Relaxed structures: AgCuO2

In AgCuO2, every Cu atom was replaced by Pd or Au. Each began in the structure of AgCuO2, and the atoms and the lattice relaxed within its symmetry.

AgCuO2 (Pmmm), relaxed in r2SCAN (VASP) (doubtful: two programs disagree under PBEsol):
{"group": "Pmmm", "cell": {"a": 2.821, "b": 3.345, "c": 5.415}, "sites": [["Ag", "1a", 0, 0, 0], ["Cu", "1h", 0.5, 0.5, 0.5], ["O", "2r", 0, 0.5, 0.2712]]}

AgCuO2 (Pmmm), relaxed in LDA (Quantum ESPRESSO):
{"group": "Pmmm", "cell": {"a": 2.803, "b": 3.28, "c": 5.271}, "sites": [["Ag", "1a", 0, 0, 0], ["Cu", "1h", 0.5, 0.5, 0.5], ["O", "2r", 0, 0.5, 0.2667]]}

AgPdO2 (Pmmm), relaxed in LDA (Quantum ESPRESSO):
{"group": "Pmmm", "cell": {"a": 2.963, "b": 3.284, "c": 5.346}, "sites": [["Ag", "1a", 0, 0, 0], ["O", "2r", 0, 0.5, 0.2523], ["Pd", "1h", 0.5, 0.5, 0.5]]}

AgAuO2 (Pmmm), unstable to distortion according to a learned potential, relaxed in r2SCAN (VASP):
{"group": "Pmmm", "cell": {"a": 3.058, "b": 3.455, "c": 5.734}, "sites": [["Ag", "1a", 0, 0, 0], ["Au", "1h", 0.5, 0.5, 0.5], ["O", "2r", 0, 0.5, 0.2679]]}

AgAuO2 (Pmmm), unstable to distortion according to a learned potential, relaxed in LDA (Quantum ESPRESSO):
{"group": "Pmmm", "cell": {"a": 3.056, "b": 3.321, "c": 5.593}, "sites": [["Ag", "1a", 0, 0, 0], ["Au", "1h", 0.5, 0.5, 0.5], ["O", "2r", 0, 0.5, 0.263]]}

AgPdO2 (Pmmm), held on the lattice of AgCuO2, relaxed in r2SCAN (VASP) (doubtful: two programs disagree under PBEsol):
{"group": "Pmmm", "cell": {"a": 2.821, "b": 3.345, "c": 5.415}, "sites": [["Ag", "1a", 0, 0, 0], ["O", "2r", 0, 0.5, 0.2442], ["Pd", "1h", 0.5, 0.5, 0.5]]}

AgPdO2 (Pmmm), held on the lattice of AgCuO2, relaxed in PBEsol (VASP) (doubtful: two programs disagree under PBEsol):
{"group": "Pmmm", "cell": {"a": 2.851, "b": 3.312, "c": 5.308}, "sites": [["Ag", "1a", 0, 0, 0], ["O", "2r", 0, 0.5, 0.2453], ["Pd", "1h", 0.5, 0.5, 0.5]]}

AgPdO2 (Pmmm), held on the lattice of AgCuO2, relaxed in LDA (Quantum ESPRESSO):
{"group": "Pmmm", "cell": {"a": 2.804, "b": 3.28, "c": 5.271}, "sites": [["Ag", "1a", 0, 0, 0], ["O", "2r", 0, 0.5, 0.2424], ["Pd", "1h", 0.5, 0.5, 0.5]]}
